HgZn2Te3 (C2221)

HgZn2Te3 was built from CdZn2Te3 (C2221; itself made from ZnTe by substitution) by replacing Cd by Hg.

How was it computed?
The geometry is from r2SCAN (our DFT code, 500 eV cutoff) under symmetry constraints. Single-point runs followed with the hybrid HSE06 (VASP).

Computing times, on virtual CPUs of a shared AMD EPYC server
Method | k-points | One run
r2SCAN (our DFT code) | 4×4×4 | 2.2 min on 1 CPU
LMBJ (VASP) | 4×4×4 | not given
HSE06 (VASP) | 2×2×2 | not given
DD-RSH-CAM (VASP) | 2×2×2 | not given
One run is the wall time to compute the 12-atom cell from scratch, at fixed geometry with those k-points, plus any analysis of its bands, orbitals and charges, which differs between methods. One run of DD-RSH-CAM (VASP) leaves out the run for its permittivity.

Spin-orbit coupling is left out of the properties listed below, though the crystal holds Hg and Te. For the thermal conductivity, force constants were fitted to randomly displaced supercells, with k-meshes of their own, for the phonons' Boltzmann equation with three-phonon, four-phonon and isotope scattering. The crystal is perfect, ordered and at its 0 K volume, and conduction and scattering by electrons are left out. With r2SCAN or PBEsol, half of about 90 measured crystals came within a fifth and nine in ten within a factor of 2, not counting the softest and most anharmonic, for which no value is given. Heat that tunnels between modes is added, by Wigner's formula. A random alloy can conduct several times less than an ordered one, and tens of times less if its masses differ widely. A learned potential lacks long-range dipole forces, and is typically 10 to 25% from DFT.

Where are the atoms?
The crystal is orthorhombic (C2221). Its primitive cell in POSCAR format:
HgZn2Te3
1.0
3.1375 -9.3685 0
3.1375 9.3685 0
0 0 6.2603
Zn Hg Te
4 2 6
Direct
0.4157 0.5843 0.25
0.2515 0.7485 0.75
0.5843 0.4157 0.75
0.7485 0.2515 0.25
0.9133 0.0867 0.75
0.0867 0.9133 0.25
0.7282 0.7282 0.5
0.2718 0.2718 0
0.433 0.0905 0.5162
0.567 0.9095 0.0162
0.9095 0.567 0.9838
0.0905 0.433 0.4838

What is known of its stability?
At 0 K, r2SCAN finds no imaginary vibration at the zone centre.

What does the calculation predict?
Band gap (eV): r2SCAN gives 0.90, HSE06 gives 1.35
Formation energy (eV/atom): r2SCAN gives −0.436
Volume per atom (Å³): r2SCAN gives 30.67
Mean lattice thermal conductivity at 300 K (W/(m K)): r2SCAN gives 2.02

In r2SCAN the gap is direct; the valence edge is mainly Te p; the conduction edge is mainly Zn s, Te s and Hg s. PBEsol+D3(BJ) in the program VASP disagrees on the band gap, giving 0.37 eV. PBEsol in our DFT code disagrees on the band gap, giving 0.46 eV.